Monoclinic BaFeCu9As4 from first principles

The starting structure is that of BaCu10P4 (C2/m), with the Cu on one of its sites replaced by Fe, and P replaced by As.

VASP relaxed the atoms and the lattice in PBE, with PBE PAW potentials (Fe_pv, Cu, As, Ba_sv_GW), a 520 eV cutoff, Gaussian smearing of 0.1 eV and 7×3×7 k-points along the computed cell's own vectors. The spins are collinear and spin–orbit coupling is left out, so no moment has an orbital part. An atom's moment is the part within a sphere round it, so the atoms' moments needn't add up to the cell's. In a test, such moments on V to Ni lay typically 0.2 to 0.4 μB from measured ordered moments. In a test, a search of spin orders like the one below ended with antiparallel spins for three in four known antiferromagnets, and with parallel ones for seven in eight ferromagnets.

Computing times, on virtual CPUs of a shared Intel Xeon server
Method | k-points | Work | Runs | Total CPU time
PBE (VASP) | 7×3×7 | 1 cell of 30 atoms, relaxed | 5 | 22 h
A total includes any relaxation, mostly from another method's geometry, and further runs for band edges, spin states, other properties or references, whose cells and meshes can differ.

The PBE formation energy is against the pure elements, each relaxed by the same method, and has no fitted corrections. In a test on known compounds, such values lay typically 0.05 eV per atom from measured enthalpies, and over 0.18 in one case of ten. It doesn't show whether the crystal is stable against other compounds.

Net spin moment of the 30-atom cell: PBE gives 5.72 μB
Formation energy: PBE gives −0.127 eV/atom
Volume: PBE gives 15.85 Å³ per atom

In PBE the state given has parallel spins, and no gap or one of under 0.1 eV. Its spins started with sizes of 3 μB on Fe. The crystal was first relaxed from a start with parallel spins, and one other pattern of signs was then tried at that geometry. The first state is the one given. The other had antiparallel spins that cancel, and lay 5 meV per atom of Fe above it. So small a difference leaves the true order open. The relaxation kept the symmetry of the atoms and their starting spins. Any distortions of under 0.02 Å were then averaged out.

The crystal is monoclinic, C2/m (No. 12), with a = 23.826 Å, b = 4.013 Å, c = 9.976 Å, β = 94.1°. These and the sites are of the conventional cell, and the computed one has 30 atoms.

Element | Site | Position | Spin moment in PBE (μB)
Fe | 4i | 0.1511, 0, 0.1564 | 2.46
Cu | 4i | 0.0487, 0, 0.0569 | 0.03
Cu | 4i | 0.2716, 0, 0.4390 | 0.01
Cu | 4i | 0.2924, 0, 0.6937 | 0.02
Cu | 4i | 0.1636, 0, 0.4211 | 0.02
Cu | 4i | 0.5898, 0, 0.2827 | 0.04
Cu | 4i | 0.4762, 0, 0.1131 | 0.01
Cu | 4i | 0.0555, 0, 0.4601 | 0.01
Cu | 4i | 0.7172, 0, 0.0432 | 0.04
Cu | 4i | 0.4750, 0, 0.3822 | 0.01
As | 4i | 0.6119, 0, 0.0435 | 0.01
As | 4i | 0.3796, 0, 0.4798 | 0.01
As | 4i | 0.2495, 0, 0.1899 | 0.01
As | 4i | 0.0053, 0, 0.7451 | 0.02
Ba | 4i | 0.1425, 0, 0.7838 | 0.00